Relaxed structures: Ir

One point defect at a time was put into pure Ir: Ir vacancy; Ir interstitial. The perfect cell has 27 atoms. Its lattice was held, and the atoms relaxed.

A neutral Ir interstitial in Ir (Fm-3m), 27-atom cell, relaxed in PBE (Quantum ESPRESSO):
{"group": "Fm-3m", "cell": {"a": 11.608}, "sites": [["Ir", "4a", 0, 0, 0], ["Ir", "4b", 0, 0, 0.5], ["Ir", "24e", 0, 0, 0.3009], ["Ir", "32f", 0.1647, 0.1647, 0.3353], ["Ir", "48h", 0, 0.1692, 0.1692]]}
